Relaxed structures: SiO2

One point defect at a time was put into SiO2: O vacancy (site 3 of 8); O vacancy (site 4 of 8); F interstitial. The perfect cell has 24 atoms. Its lattice was held, and the atoms relaxed.

A neutral O vacancy (site 4 of 8) in SiO2 (P1), 24-atom cell, relaxed in PBEsol (Quantum ESPRESSO):
23
Lattice="3.0779 -3.4819 -6.0267 -3.3977 3.4269 -6.0047 3.3702 6.9413 0.0157" pbc="T T T"
Si 1.946 6.32 -10.352
O 3.316 5.819 -9.587
Si -1.357 2.295 -9.071
O 2.279 2.736 -8.397
O -0.206 2 -7.956
O 5.11 4.504 -8.034
O 0.44 4.594 -8.04
Si 0.938 3.095 -7.582
O 1.229 3.039 -6.002
O 5.748 2.974 -5.935
Si 0.707 2.924 -4.475
O -0.566 1.917 -4.388
O 1.035 6.866 -4.154
O 2.675 0.044 -4.057
O 0.155 4.362 -3.986
O 5.044 4.434 -3.844
Si 3.316 1.519 -3.566
O 2.004 2.502 -3.582
Si 1.525 8.304 -3.538
Si 0.504 5.685 -3.152
O 0.741 -0.588 -2.246
O 1.673 5.365 -2.067
Si 2.66 6.544 -1.523

A neutral F interstitial in SiO2 (P1), 24-atom cell, spin-polarized, relaxed in PBEsol (Quantum ESPRESSO):
25
Lattice="3.0779 -3.4819 -6.0267 -3.3977 3.4269 -6.0047 3.3702 6.9413 0.0157" pbc="T T T"
Si 2.287 6.467 -10.691
O 2.062 7.889 -9.978
O 3.416 5.687 -9.817
Si -1.24 2.328 -9.179
Si 3.209 1.568 -8.216
O 0.465 4.817 -8.246
O 2.358 2.944 -8.147
O -0.181 2.266 -7.94
Si 0.917 3.412 -7.552
F 2.634 0.586 -7.114
O 1.038 3.627 -5.962
O 4.317 2.169 -4.723
O 1.115 6.929 -4.683
O -0.476 1.965 -4.649
Si 0.635 3.133 -4.48
O 2.638 0.108 -4.167
Si 1.656 8.231 -3.849
Si 3.19 1.577 -3.718
O 1.945 2.609 -3.681
O -0.033 4.332 -3.625
O 0.689 -0.805 -2.587
O 2.129 7.892 -2.332
O 1.681 5.317 -1.851
Si 2.752 6.521 -1.722
O 3.132 6.747 -0.169
